Relaxed structures from a DFT study of Si on Ga's site in Ga2O3 (C2/m)

They can include metastable forms and reference structures, such as a clean host or a free molecule. Learned potentials proposed many of the starting structures, and made any amorphous part.

A periodic cell (Ga31O48Si, charge +1), relaxed in r2SCAN:
80
Lattice="7.5168 1.5199 -5.6385 -6.1282 7.5993 -0.0024 4.7396 7.5993 5.6432" pbc="T T T"
O 3.429 6.083 -5.289
Ga 5.301 3.025 -4.607
Ga 5.324 6.073 -4.593
O 7.317 2.887 -4.232
O 1.183 7.755 -4.239
Ga 8.236 4.529 -3.972
Ga 2.098 6.112 -3.987
Si 2.077 9.119 -3.967
O 4.949 1.523 -3.435
O 5.013 4.533 -3.447
O 4.975 7.584 -3.429
O 2.505 9.118 -2.377
O 2.558 3.06 -2.215
O 2.555 6.092 -2.219
O 8.696 7.591 -2.196
O 2.556 12.15 -2.203
Ga 5.431 4.549 -1.657
Ga 5.446 7.591 -1.655
Ga -0.728 9.114 -1.654
Ga 5.448 10.64 -1.66
Ga -0.716 6.093 -1.647
O 0.282 4.571 -1.376
O 6.425 6.068 -1.359
O 0.297 7.609 -1.385
O 6.433 9.116 -1.372
O 0.297 10.622 -1.384
O 6.434 12.165 -1.38
Ga 2.185 1.558 -1.051
Ga 2.196 4.57 -1.05
Ga 2.197 7.587 -1.054
Ga 8.334 9.121 -1.051
Ga 8.329 6.082 -1.031
Ga 2.199 10.649 -1.049
O 4.088 4.556 -0.359
O 4.078 7.617 -0.382
O 4.083 10.628 -0.381
O -2.07 6.113 -0.342
O -2.076 9.085 -0.345
O 10.226 9.121 -0.346
O 4.105 13.703 -0.341
O 2.029 3.029 0.348
O 2.037 6.075 0.345
O 2.036 9.12 0.287
O 8.16 10.646 0.344
O 8.153 7.604 0.369
O 2.043 12.169 0.357
O -4.215 7.596 0.542
Ga 3.922 6.08 1.04
Ga 3.931 9.123 1.028
Ga -2.203 10.638 1.045
Ga 3.922 12.173 1.044
Ga 3.907 15.219 1.037
Ga -2.193 7.595 1.083
O -0.282 4.525 1.367
O 5.828 6.089 1.392
O -0.278 7.586 1.366
O 5.834 9.132 1.383
O -0.288 10.633 1.355
O 5.833 12.198 1.359
Ga 0.717 9.112 1.641
Ga 0.711 6.056 1.666
Ga 6.826 7.611 1.691
Ga 6.823 10.664 1.652
Ga 0.697 12.161 1.658
O 3.558 4.558 2.199
O 3.562 7.607 2.191
O -2.553 9.122 2.209
O 3.568 10.644 2.185
O 3.61 13.714 2.203
O 1.193 9.115 3.418
O 1.196 12.155 3.43
O 1.128 15.203 3.494
Ga 4.038 7.601 3.965
Ga 4.034 10.647 3.96
Ga -2.094 12.155 3.967
O 5.022 9.126 4.294
O -1.103 13.676 4.293
Ga 0.825 10.628 4.579
Ga 0.801 13.649 4.593
O 2.72 10.623 5.295

A periodic cell (Ga31O48Si, charge -1), relaxed in r2SCAN:
80
Lattice="7.5168 1.5199 -5.6385 -6.1282 7.5993 -0.0024 4.7396 7.5993 5.6432" pbc="T T T"
O 3.437 6.08 -5.291
Si 1.747 9.121 -4.933
Ga 5.229 3.016 -4.611
Ga 5.34 6.047 -4.597
O 7.271 2.916 -4.229
O 1.136 7.725 -4.235
Ga 8.267 4.478 -3.953
Ga 2.142 6.175 -3.942
O 4.908 1.52 -3.421
O 4.99 4.525 -3.446
O 4.977 7.544 -3.435
O 2.667 3.14 -2.238
O 2.617 6.118 -2.18
O 8.632 7.567 -2.21
O 2.662 9.127 -2.15
O 2.584 12.153 -2.192
Ga 5.401 4.538 -1.651
Ga -0.696 6.128 -1.662
Ga -0.666 9.128 -1.671
Ga 5.372 10.605 -1.653
Ga 5.361 7.57 -1.635
O 0.309 4.624 -1.37
O 6.391 6.059 -1.4
O 0.318 7.617 -1.366
O 6.375 9.088 -1.402
O 0.303 10.646 -1.355
O 6.393 12.115 -1.37
Ga 2.272 1.601 -1.141
Ga 2.249 7.682 -1.066
Ga 8.266 9.096 -1.069
Ga 2.245 10.582 -1.084
Ga 2.214 4.611 -1.025
Ga 8.288 6.062 -1.04
O -2.046 6.081 -0.362
O -2.042 9.1 -0.374
O 4.086 4.556 -0.332
O 4.109 7.584 -0.256
O 10.048 9.115 -0.341
O 4.109 10.673 -0.295
O 4.086 13.719 -0.349
O 2.036 3.016 0.331
O 2.038 12.173 0.341
O 2.039 6.097 0.381
O -4.132 7.581 0.412
O 8.086 7.56 0.361
O 2.043 9.113 0.444
O 8.102 10.688 0.36
Ga -2.206 10.641 1.028
Ga 3.925 12.19 1.034
Ga 3.833 15.22 1.028
Ga 3.902 6.105 1.141
Ga -2.254 7.581 1.101
Ga 3.903 9.12 1.153
O 5.837 9.165 1.348
O -0.269 4.479 1.352
O 5.831 6.048 1.354
O -0.33 7.567 1.363
O -0.31 10.64 1.382
O 5.832 12.268 1.416
Ga 0.675 6.039 1.652
Ga 6.757 7.604 1.671
Ga 0.658 9.096 1.668
Ga 6.784 10.712 1.675
Ga 0.72 12.142 1.656
O 3.484 4.529 2.194
O -2.55 9.132 2.194
O 3.542 10.703 2.209
O 3.57 13.723 2.205
O 3.659 7.606 2.359
O 1.114 9.103 3.438
O 1.282 12.085 3.41
O 1.169 15.197 3.433
Ga 4.032 10.713 3.972
Ga -2.125 12.102 3.953
O 5.167 9.305 4.051
O -0.975 13.495 4.055
Ga 4.221 7.603 4.185
Ga 0.865 13.608 4.521
Ga 0.786 10.613 4.591
O 2.714 10.606 5.293

A periodic cell (Ga31O48Si, charge +1), relaxed in r2SCAN:
80
Lattice="7.5168 1.5199 -5.6385 -6.1282 7.5993 -0.0024 4.7396 7.5993 5.6432" pbc="T T T"
O 3.446 6.11 -5.283
Ga 5.312 3.043 -4.595
Ga 5.312 6.081 -4.6
O 7.227 3.029 -4.27
O 1.103 7.615 -4.276
Ga 8.206 4.561 -3.977
Ga 2.085 6.086 -3.983
Ga 2.109 9.122 -3.962
O 5.036 7.756 -3.521
O 4.939 1.521 -3.429
O 4.953 4.578 -3.44
O 2.586 3.033 -2.189
O 2.595 6.083 -2.214
O 8.66 7.613 -2.225
O 2.581 9.126 -2.194
O 2.563 12.153 -2.21
Ga 5.413 4.56 -1.66
Ga -0.69 6.087 -1.659
Ga 5.423 7.624 -1.683
Ga -0.701 9.096 -1.663
Ga 5.417 10.611 -1.679
O 0.295 4.56 -1.363
O 6.406 6.093 -1.418
O 0.319 7.595 -1.386
O 6.428 9.118 -1.357
O 0.27 10.629 -1.365
O 6.411 12.139 -1.408
Ga 8.325 6.085 -1.051
Ga 2.204 1.522 -1.043
Ga 2.209 4.567 -1.045
Ga 2.217 7.598 -1.048
Ga 8.332 9.117 -1.033
Ga 2.189 10.639 -1.036
O 4.096 7.595 -0.366
O 10.214 9.12 -0.351
O 4.086 10.633 -0.367
O 4.085 13.683 -0.352
O 4.083 4.545 -0.344
O -2.014 6.222 -0.291
O -2.016 8.971 -0.286
O 2.027 12.157 0.348
O 2.055 3.005 0.37
O 2.02 6.086 0.358
O 8.156 7.594 0.357
O 2.017 9.101 0.361
O 8.166 10.651 0.354
O -3.953 7.596 0.453
Si -2.189 7.598 1.015
Ga 3.922 9.117 1.048
Ga 3.921 12.157 1.041
Ga 3.919 15.199 1.046
Ga 3.917 6.072 1.058
Ga -2.209 10.636 1.054
O -0.424 7.597 1.309
O -0.31 4.56 1.353
O 5.828 6.072 1.379
O 5.832 9.124 1.391
O -0.315 10.639 1.373
O 5.838 12.162 1.372
Ga 0.663 6.091 1.645
Ga 0.66 9.106 1.643
Ga 6.82 7.598 1.67
Ga 6.836 10.64 1.672
Ga 0.703 12.155 1.666
O -2.482 8.959 2.122
O 3.552 4.54 2.216
O 3.571 7.594 2.205
O 3.57 10.638 2.202
O 3.565 13.678 2.215
O 1.147 9.097 3.411
O 1.192 12.16 3.445
O 1.155 15.196 3.458
Ga 4.033 7.594 3.98
Ga 4.046 10.631 3.975
Ga -2.092 12.155 3.986
O 5.041 9.107 4.297
O -1.089 13.678 4.287
Ga 0.813 10.622 4.58
Ga 0.813 13.671 4.591
O 2.701 10.651 5.276

A periodic cell (Ga63O96Si, charge +1), relaxed in r2SCAN:
160
Lattice="0 -12.1589 0 10.8679 0 5.6456 -2.7772 -6.0795 11.2817" pbc="T T T"
O -0.199 -10.794 1.42
O -0.279 -7.629 1.377
O -0.28 -4.533 1.377
O -0.2 -1.369 1.42
Si 0.694 -12.162 1.681
Ga 0.719 -9.149 1.667
Ga 0.697 -6.08 1.661
Ga 0.717 -3.014 1.669
O 3.568 -10.631 2.222
O 3.553 -7.603 2.21
O 3.555 -4.56 2.211
O 3.571 -1.529 2.222
O 1.123 -12.162 3.269
O 1.164 -9.13 3.437
O 1.164 -6.08 3.439
O 1.165 -3.033 3.438
Ga 4.053 -10.635 3.99
Ga 4.037 -7.6 3.985
Ga 4.038 -4.567 3.985
Ga 4.054 -1.531 3.991
O 5.039 -12.161 4.271
O 5.042 -9.115 4.278
O 5.04 -6.084 4.275
O 5.042 -3.051 4.279
Ga 0.808 -13.694 4.595
Ga 6.941 -12.16 4.598
Ga 0.807 -10.628 4.593
Ga 6.95 -9.121 4.605
Ga 0.81 -7.595 4.601
Ga 6.952 -6.083 4.605
Ga 0.811 -4.566 4.603
Ga 6.951 -3.042 4.605
O 2.685 -13.666 5.262
O 8.84 -12.161 5.307
O 2.683 -10.651 5.261
O 8.854 -9.148 5.313
O 2.694 -7.6 5.29
O 8.843 -6.082 5.302
O 2.696 -4.558 5.291
O 8.854 -3.016 5.312
O 0.637 -12.159 5.935
O 6.769 -10.642 6.004
O 0.639 -9.122 5.99
O 6.79 -7.607 6.01
O 0.638 -6.08 6.012
O 6.789 -4.555 6.01
O 0.639 -3.037 5.991
O 6.77 -1.518 6.004
Ga 2.528 -12.157 6.676
Ga 8.646 -10.659 6.686
Ga 2.522 -9.113 6.692
Ga 8.677 -7.606 6.697
Ga 2.527 -6.078 6.698
Ga 8.675 -4.558 6.697
Ga 2.523 -3.042 6.692
Ga 8.646 -1.505 6.687
O -1.687 -13.674 7.001
O 4.432 -12.155 7.011
O -1.686 -10.636 7.002
O 4.43 -9.115 7.015
O -1.686 -7.591 7.04
O 4.437 -6.075 7.019
O -1.686 -4.56 7.041
O 4.431 -3.035 7.015
Ga -0.694 -15.192 7.3
Ga 5.427 -13.673 7.309
Ga -0.689 -12.155 7.284
Ga 5.427 -10.634 7.309
Ga -0.694 -9.116 7.301
Ga 5.435 -7.596 7.305
Ga -0.685 -6.075 7.337
Ga 5.435 -4.553 7.305
O 2.16 -13.672 7.834
O 2.159 -10.643 7.834
O 8.363 -9.149 7.847
O 8.363 -3.014 7.847
O 8.307 -12.161 7.851
O 2.152 -7.596 7.857
O 8.329 -6.082 7.852
O 2.152 -4.56 7.856
O -0.213 -15.191 9.075
O 5.91 -13.677 9.08
O -0.208 -12.158 9.059
O 5.909 -10.634 9.08
O -0.214 -9.124 9.075
O 5.916 -7.598 9.078
O -0.264 -6.079 9.145
O 5.917 -4.554 9.078
Ga 2.638 -13.682 9.612
Ga 8.762 -12.162 9.631
Ga 2.638 -10.639 9.613
Ga 8.78 -9.125 9.636
Ga 2.626 -7.593 9.633
Ga 8.779 -6.082 9.633
Ga 2.626 -4.567 9.632
Ga 8.781 -3.04 9.636
O 3.628 -15.206 9.911
O 9.783 -13.672 9.897
O 3.634 -12.16 9.902
O 9.782 -10.651 9.896
O 3.627 -9.113 9.911
O 9.773 -7.604 9.921
O 3.634 -6.08 9.918
O 9.774 -4.56 9.921
Ga -0.587 -16.682 10.239
Ga 5.545 -15.197 10.241
Ga -0.573 -13.668 10.229
Ga 5.542 -12.156 10.24
Ga -0.572 -10.649 10.229
Ga 5.544 -9.114 10.241
Ga -0.589 -7.634 10.241
Ga 5.551 -6.076 10.238
O 1.275 -16.751 10.947
O 7.442 -15.197 10.933
O 1.307 -13.685 10.93
O 7.434 -12.157 10.931
O 1.307 -10.633 10.931
O 7.441 -9.118 10.933
O 1.273 -7.566 10.947
O 7.442 -6.078 10.937
O -0.749 -15.21 11.634
O 5.378 -13.677 11.638
O -0.747 -12.159 11.629
O 5.378 -10.635 11.638
O -0.75 -9.111 11.635
O 5.386 -7.596 11.639
O 5.387 -4.558 11.638
O -0.863 -6.083 11.836
Ga 1.149 -15.198 12.335
Ga 7.265 -13.676 12.33
Ga 1.141 -12.159 12.334
Ga 7.265 -10.636 12.33
Ga 1.148 -9.122 12.337
Ga 7.272 -7.595 12.331
Ga 7.273 -4.559 12.331
Ga 1.149 -6.08 12.374
O 3.054 -15.199 12.664
O 3.05 -12.156 12.668
O 3.054 -9.113 12.664
O 3.057 -6.076 12.673
Ga 4.062 -16.714 12.954
Ga 4.051 -13.675 12.955
Ga 4.05 -10.635 12.955
Ga 4.061 -7.596 12.954
O 6.915 -15.198 13.49
O 6.911 -12.157 13.488
O 6.914 -9.116 13.49
O 6.917 -6.077 13.5
O 4.537 -16.719 14.73
O 4.54 -13.684 14.729
O 4.539 -10.638 14.729
O 4.536 -7.6 14.73
Ga 7.388 -15.197 15.259
Ga 7.388 -12.162 15.26
Ga 7.387 -9.127 15.259
Ga 7.394 -6.083 15.267
O 8.388 -13.68 15.549
O 8.388 -10.643 15.55
O 8.379 -16.717 15.59
O 8.378 -7.606 15.591

A periodic cell (Ga31O48Si, charge +1), relaxed in HSE06:
80
Lattice="7.5168 1.5199 -5.6385 -6.1282 7.5993 -0.0024 4.7396 7.5993 5.6432" pbc="T T T"
O 3.434 6.082 -5.282
Ga 5.298 3.02 -4.608
Ga 5.332 6.068 -4.592
O 7.322 2.886 -4.229
O 1.191 7.756 -4.233
Ga 8.236 4.522 -3.97
Ga 2.103 6.118 -3.985
Si 2.082 9.119 -3.966
O 4.961 1.523 -3.433
O 5.028 4.528 -3.447
O 5 7.579 -3.43
O 2.5 9.118 -2.377
O 2.539 3.063 -2.215
O 2.54 6.095 -2.214
O 8.677 7.59 -2.196
O 2.539 12.151 -2.199
Ga 5.435 4.551 -1.656
Ga 5.448 7.592 -1.655
Ga -0.72 9.116 -1.652
Ga 5.447 10.644 -1.663
Ga -0.71 6.093 -1.65
O 0.276 4.571 -1.377
O 6.42 6.068 -1.358
O 0.291 7.609 -1.382
O 6.422 9.119 -1.373
O 0.291 10.624 -1.381
O 6.426 12.166 -1.379
Ga 2.18 1.56 -1.056
Ga 8.323 9.119 -1.054
Ga 2.191 4.574 -1.049
Ga 8.324 6.085 -1.031
Ga 2.191 7.589 -1.049
Ga 2.193 10.651 -1.046
O 4.087 4.554 -0.366
O -2.07 6.108 -0.355
O 4.076 7.617 -0.389
O -2.077 9.085 -0.358
O 10.221 9.121 -0.353
O 4.08 10.632 -0.391
O 4.105 13.705 -0.346
O 2.037 9.122 0.297
O 2.031 3.028 0.353
O 2.037 6.075 0.356
O 8.153 7.606 0.379
O 8.158 10.644 0.352
O 2.046 12.171 0.364
O -4.212 7.593 0.55
Ga 3.927 6.079 1.041
Ga 3.939 9.126 1.024
Ga -2.196 10.636 1.045
Ga 3.93 12.177 1.045
Ga 3.906 15.222 1.038
Ga -2.192 7.592 1.078
O -0.272 4.519 1.366
O 5.835 6.086 1.392
O -0.275 7.584 1.364
O 5.841 9.134 1.384
O -0.281 10.632 1.354
O 5.843 12.206 1.361
Ga 0.708 9.11 1.64
Ga 0.703 6.056 1.667
Ga 6.818 7.61 1.69
Ga 6.817 10.667 1.65
Ga 0.694 12.158 1.656
O 3.577 4.558 2.197
O 3.582 7.61 2.19
O -2.53 9.12 2.203
O 3.587 10.646 2.184
O 3.627 13.717 2.202
O 1.172 9.114 3.418
O 1.176 12.15 3.43
O 1.108 15.201 3.493
Ga 4.042 7.602 3.967
Ga 4.035 10.648 3.961
Ga -2.092 12.157 3.968
O 5.016 9.128 4.29
O -1.108 13.677 4.29
Ga 0.818 10.625 4.581
Ga 0.796 13.643 4.592
O 2.716 10.62 5.289

A periodic cell (Ga31O48Si, net moment 1 μB), relaxed in HSE06:
80
Lattice="7.5168 1.5199 -5.6385 -6.1282 7.5993 -0.0024 4.7396 7.5993 5.6432" pbc="T T T"
O 3.432 6.083 -5.283
Ga 5.298 3.021 -4.604
Ga 5.328 6.07 -4.589
O 7.324 2.886 -4.227
O 1.19 7.755 -4.232
Ga 8.238 4.53 -3.97
Ga 2.103 6.112 -3.984
Si 2.079 9.118 -3.96
O 4.963 1.523 -3.431
O 5.031 4.531 -3.445
O 4.995 7.583 -3.426
O 2.5 9.119 -2.372
O 2.544 3.063 -2.214
O 2.543 6.093 -2.214
O 8.681 7.591 -2.194
O 2.543 12.151 -2.199
Ga 5.435 4.552 -1.653
Ga 5.452 7.593 -1.652
Ga 5.451 10.644 -1.659
Ga -0.714 6.092 -1.646
Ga -0.723 9.115 -1.649
O 0.28 4.571 -1.375
O 6.425 6.069 -1.356
O 0.294 7.608 -1.381
O 6.43 9.12 -1.37
O 0.295 10.624 -1.38
O 6.432 12.167 -1.38
Ga 2.186 1.561 -1.057
Ga 8.332 9.119 -1.051
Ga 2.195 4.571 -1.048
Ga 8.331 6.084 -1.029
Ga 2.195 7.586 -1.05
Ga 2.197 10.654 -1.045
O 4.09 4.556 -0.361
O 4.081 7.616 -0.386
O 4.085 10.63 -0.386
O -2.069 6.111 -0.344
O -2.076 9.085 -0.347
O 10.227 9.12 -0.348
O 4.108 13.704 -0.341
O 2.038 9.121 0.292
O 8.158 10.644 0.35
O 2.03 3.027 0.353
O 2.037 6.074 0.353
O 8.151 7.605 0.375
O 2.045 12.171 0.364
O -4.215 7.594 0.555
Ga 3.925 6.079 1.042
Ga 3.935 9.124 1.027
Ga -2.199 10.638 1.049
Ga 3.926 12.174 1.048
Ga 3.905 15.222 1.041
Ga -2.19 7.595 1.085
O -0.276 4.524 1.37
O 5.833 6.086 1.396
O -0.274 7.587 1.37
O 5.839 9.132 1.387
O -0.284 10.633 1.358
O 5.84 12.2 1.361
Ga 0.717 9.113 1.642
Ga 0.709 6.058 1.668
Ga 6.824 7.609 1.694
Ga 6.822 10.664 1.653
Ga 0.698 12.159 1.66
O 3.576 4.558 2.201
O 3.581 7.608 2.191
O -2.536 9.121 2.209
O 3.586 10.644 2.186
O 3.628 13.715 2.204
O 1.177 9.114 3.421
O 1.184 12.15 3.432
O 1.114 15.202 3.498
Ga 4.041 7.601 3.967
Ga 4.036 10.647 3.964
Ga -2.091 12.158 3.97
O 5.021 9.126 4.295
O -1.104 13.677 4.296
Ga 0.825 10.627 4.584
Ga 0.802 13.644 4.59
O 2.721 10.621 5.295

A periodic cell (Ga31O48Si, charge -1), relaxed in HSE06:
80
Lattice="7.5168 1.5199 -5.6385 -6.1282 7.5993 -0.0024 4.7396 7.5993 5.6432" pbc="T T T"
O 3.441 6.077 -5.286
Si 1.744 9.121 -4.943
Ga 5.233 3.014 -4.613
Ga 5.34 6.043 -4.596
O 7.278 2.915 -4.227
O 1.145 7.726 -4.235
Ga 8.263 4.473 -3.958
Ga 2.139 6.18 -3.948
O 4.924 1.519 -3.423
O 5.008 4.523 -3.445
O 4.998 7.543 -3.435
O 2.646 3.142 -2.238
O 2.598 6.117 -2.184
O 8.61 7.564 -2.21
O 2.563 12.154 -2.194
O 2.649 9.125 -2.127
Ga 5.406 4.536 -1.651
Ga -0.692 6.13 -1.664
Ga -0.663 9.127 -1.673
Ga 5.377 10.607 -1.655
Ga 5.366 7.572 -1.634
O 0.303 4.628 -1.37
O 6.383 6.059 -1.392
O 0.311 7.618 -1.36
O 6.371 9.089 -1.394
O 0.296 10.643 -1.352
O 6.388 12.115 -1.372
Ga 2.263 1.605 -1.143
Ga 2.246 7.677 -1.065
Ga 8.265 9.095 -1.074
Ga 2.241 10.584 -1.084
Ga 2.212 4.614 -1.024
Ga 8.284 6.06 -1.038
O -2.049 6.08 -0.373
O -2.046 9.101 -0.386
O 4.085 13.717 -0.359
O 4.087 4.553 -0.341
O 4.11 7.583 -0.261
O 10.039 9.116 -0.344
O 4.111 10.678 -0.306
O 2.038 3.021 0.339
O 2.036 12.174 0.349
O 2.04 6.091 0.394
O -4.13 7.579 0.418
O 8.087 7.562 0.367
O 8.103 10.692 0.367
O 2.048 9.108 0.457
Ga -2.203 10.64 1.026
Ga 3.928 12.191 1.031
Ga 3.839 15.222 1.023
Ga 3.909 6.106 1.142
Ga -2.252 7.58 1.099
Ga 3.909 9.121 1.154
O -0.266 4.475 1.351
O 5.838 6.051 1.36
O -0.325 7.563 1.364
O 5.844 9.166 1.353
O -0.305 10.635 1.377
O 5.839 12.27 1.411
Ga 0.669 6.034 1.652
Ga 6.757 7.607 1.67
Ga 0.654 9.092 1.668
Ga 6.781 10.714 1.673
Ga 0.712 12.14 1.652
O 3.508 4.528 2.193
O -2.53 9.128 2.192
O 3.562 10.706 2.208
O 3.589 13.727 2.202
O 3.676 7.607 2.355
O 1.094 9.104 3.437
O 1.261 12.085 3.408
O 1.151 15.199 3.434
Ga 4.036 10.715 3.972
Ga -2.12 12.105 3.953
O 5.161 9.313 4.06
O -0.977 13.49 4.063
Ga 4.226 7.604 4.186
Ga 0.858 13.607 4.52
Ga 0.779 10.613 4.591
O 2.712 10.608 5.284

A periodic cell (Ga31O48Si, charge +1), relaxed in DD-RSH-CAM:
80
Lattice="7.5168 1.5199 -5.6385 -6.1282 7.5993 -0.0024 4.7396 7.5993 5.6432" pbc="T T T"
O 3.441 6.083 -5.271
Ga 5.302 3.018 -4.616
Ga 5.34 6.065 -4.599
O 7.331 2.882 -4.234
O 1.201 7.758 -4.237
Ga 8.233 4.521 -3.973
Ga 2.1 6.119 -3.986
Si 2.077 9.119 -3.966
O 5.07 4.525 -3.452
O 5.001 1.523 -3.437
O 5.042 7.579 -3.436
O 2.47 9.118 -2.377
O 2.497 3.064 -2.212
O 2.501 6.096 -2.209
O 8.635 7.589 -2.192
O 2.499 12.151 -2.196
Ga 5.441 4.551 -1.655
Ga 5.452 7.593 -1.653
Ga -0.714 9.116 -1.65
Ga 5.449 10.642 -1.662
Ga -0.704 6.095 -1.649
O 0.268 4.572 -1.369
O 6.411 6.069 -1.351
O 0.285 7.61 -1.373
O 6.414 9.12 -1.365
O 0.284 10.624 -1.373
O 6.417 12.164 -1.371
Ga 2.172 1.563 -1.05
Ga 2.184 4.574 -1.042
Ga 8.315 6.085 -1.025
Ga 2.185 7.589 -1.043
Ga 8.314 9.118 -1.048
Ga 2.186 10.653 -1.041
O 4.081 4.554 -0.377
O -2.077 6.108 -0.366
O 4.069 7.616 -0.399
O -2.085 9.085 -0.369
O 10.212 9.12 -0.364
O 4.072 10.632 -0.401
O 4.096 13.707 -0.355
O 2.044 9.123 0.304
O 2.039 3.026 0.363
O 2.046 6.075 0.366
O 8.159 7.606 0.39
O 8.164 10.643 0.361
O 2.054 12.171 0.374
O -4.207 7.593 0.569
Ga 3.935 6.078 1.035
Ga 3.946 9.126 1.017
Ga -2.189 10.637 1.039
Ga 3.939 12.179 1.039
Ga 3.911 15.225 1.03
Ga -2.182 7.592 1.072
O -0.274 10.633 1.346
O -0.263 4.518 1.358
O 5.842 6.085 1.384
O -0.267 7.584 1.356
O 5.848 9.134 1.376
O 5.851 12.207 1.354
Ga 0.703 9.11 1.637
Ga 6.811 10.667 1.647
Ga 0.698 6.056 1.664
Ga 6.811 7.609 1.688
Ga 0.689 12.158 1.653
O 3.618 4.557 2.195
O 3.623 7.61 2.188
O -2.489 9.119 2.197
O 3.627 10.648 2.18
O 3.669 13.72 2.197
O 1.129 9.113 3.421
O 1.133 12.149 3.433
O 1.067 15.201 3.499
Ga 4.048 7.603 3.972
Ga 4.04 10.649 3.964
Ga -2.087 12.157 3.972
O 5.008 9.13 4.298
O -1.116 13.675 4.298
Ga 0.808 10.625 4.588
Ga 0.788 13.641 4.597
O 2.707 10.619 5.277

A periodic cell (Ga31O48Si, net moment 1 μB), relaxed in DD-RSH-CAM:
80
Lattice="7.5168 1.5199 -5.6385 -6.1282 7.5993 -0.0024 4.7396 7.5993 5.6432" pbc="T T T"
O 3.442 6.083 -5.273
Ga 5.298 3.018 -4.613
Ga 5.34 6.065 -4.597
O 7.336 2.879 -4.227
O 1.203 7.762 -4.23
Ga 8.238 4.519 -3.971
Ga 2.105 6.122 -3.983
Si 2.088 9.119 -3.958
O 5.069 4.525 -3.451
O 4.997 1.524 -3.436
O 5.045 7.576 -3.434
O 2.489 9.119 -2.373
O 2.501 3.068 -2.213
O 2.505 6.099 -2.205
O 8.635 7.588 -2.191
O 2.503 12.149 -2.194
Ga 5.439 4.548 -1.654
Ga 5.448 7.591 -1.65
Ga -0.714 9.116 -1.65
Ga 5.447 10.64 -1.66
Ga -0.703 6.098 -1.649
O 0.273 4.575 -1.366
O 0.292 7.613 -1.367
O 6.415 9.117 -1.361
O 0.292 10.623 -1.368
O 6.419 12.162 -1.367
O 6.414 6.067 -1.348
Ga 2.179 1.568 -1.055
Ga 8.315 9.118 -1.051
Ga 2.188 4.576 -1.043
Ga 8.318 6.083 -1.025
Ga 2.191 7.589 -1.038
Ga 2.193 10.653 -1.036
O 4.083 4.555 -0.372
O -2.074 6.111 -0.362
O 4.073 7.616 -0.39
O -2.082 9.084 -0.365
O 10.213 9.121 -0.357
O 4.076 10.631 -0.394
O 4.095 13.708 -0.354
O 2.042 9.122 0.304
O 2.041 3.027 0.361
O 2.046 6.074 0.367
O 8.158 7.606 0.388
O 8.164 10.644 0.36
O 2.054 12.172 0.374
O -4.205 7.592 0.58
Ga 3.933 6.077 1.043
Ga 3.944 9.126 1.023
Ga -2.19 10.635 1.043
Ga 3.938 12.184 1.043
Ga 3.904 15.225 1.033
Ga -2.185 7.591 1.076
O -0.276 10.633 1.346
O -0.263 4.516 1.358
O 5.842 6.085 1.385
O -0.269 7.583 1.357
O 5.846 9.134 1.377
O 5.852 12.21 1.354
Ga 0.704 9.11 1.641
Ga 6.811 10.668 1.648
Ga 0.699 6.055 1.665
Ga 6.813 7.609 1.69
Ga 0.692 12.158 1.655
O 3.616 4.555 2.198
O 3.623 7.609 2.193
O -2.487 9.119 2.2
O 3.627 10.651 2.181
O 3.666 13.723 2.199
O 1.133 9.112 3.424
O 1.136 12.147 3.435
O 1.07 15.203 3.501
Ga 4.051 7.603 3.978
Ga 4.04 10.651 3.966
Ga -2.087 12.156 3.975
O 5.015 9.133 4.3
O -1.11 13.674 4.301
Ga 0.811 10.623 4.587
Ga 0.795 13.638 4.594
O 2.708 10.619 5.281

A periodic cell (Ga31O48Si, charge -1), relaxed in DD-RSH-CAM:
80
Lattice="7.5168 1.5199 -5.6385 -6.1282 7.5993 -0.0024 4.7396 7.5993 5.6432" pbc="T T T"
O 3.45 6.077 -5.274
Si 1.753 9.12 -4.953
Ga 5.234 3.011 -4.622
Ga 5.34 6.039 -4.602
O 7.292 2.913 -4.25
O 1.157 7.729 -4.256
Ga 8.254 4.475 -3.967
Ga 2.132 6.182 -3.952
O 4.96 1.521 -3.429
O 5.044 4.517 -3.449
O 5.035 7.543 -3.437
O 2.605 3.146 -2.241
O 2.552 6.126 -2.179
O 8.568 7.561 -2.21
O 2.517 12.153 -2.196
O 2.619 9.128 -2.082
Ga 5.413 4.532 -1.651
Ga -0.687 6.131 -1.664
Ga -0.657 9.127 -1.674
Ga 5.386 10.607 -1.653
Ga 5.378 7.571 -1.632
O 0.3 4.633 -1.361
O 6.374 6.055 -1.371
O 6.365 9.089 -1.37
O 6.386 12.113 -1.367
O 0.301 7.619 -1.343
O 0.29 10.642 -1.342
Ga 2.258 1.613 -1.147
Ga 8.264 9.091 -1.073
Ga 2.236 10.59 -1.073
Ga 2.211 4.616 -1.024
Ga 8.277 6.059 -1.035
Ga 2.239 7.679 -1.047
O 4.08 4.547 -0.359
O -2.058 6.078 -0.389
O -2.057 9.106 -0.402
O 4.074 13.717 -0.371
O 4.107 7.574 -0.272
O 10.029 9.115 -0.349
O 4.105 10.691 -0.318
O 2.048 3.021 0.351
O 2.049 6.08 0.406
O -4.129 7.574 0.42
O 8.093 7.559 0.375
O 8.111 10.7 0.377
O 2.043 12.181 0.359
O 2.056 9.106 0.491
Ga -2.2 10.638 1.018
Ga 3.934 12.196 1.025
Ga 3.837 15.228 1.013
Ga 3.917 6.107 1.133
Ga -2.248 7.576 1.088
Ga 3.912 9.121 1.149
O -0.267 4.477 1.342
O 5.84 6.052 1.368
O -0.321 7.561 1.359
O 5.843 9.168 1.362
O -0.301 10.632 1.361
O 5.846 12.272 1.392
Ga 0.661 6.032 1.646
Ga 0.703 12.137 1.644
Ga 6.754 7.608 1.665
Ga 0.646 9.091 1.67
Ga 6.777 10.718 1.663
O 3.558 4.527 2.189
O -2.493 9.12 2.188
O 3.608 10.711 2.204
O 3.631 13.735 2.195
O 3.711 7.605 2.346
O 1.052 9.1 3.445
O 1.22 12.078 3.405
O 1.113 15.2 3.434
Ga 4.045 10.722 3.974
Ga -2.112 12.1 3.956
O 5.154 9.319 4.094
O -0.983 13.484 4.096
Ga 4.236 7.605 4.178
Ga 0.855 13.601 4.515
Ga 0.775 10.61 4.598
O 2.706 10.609 5.274
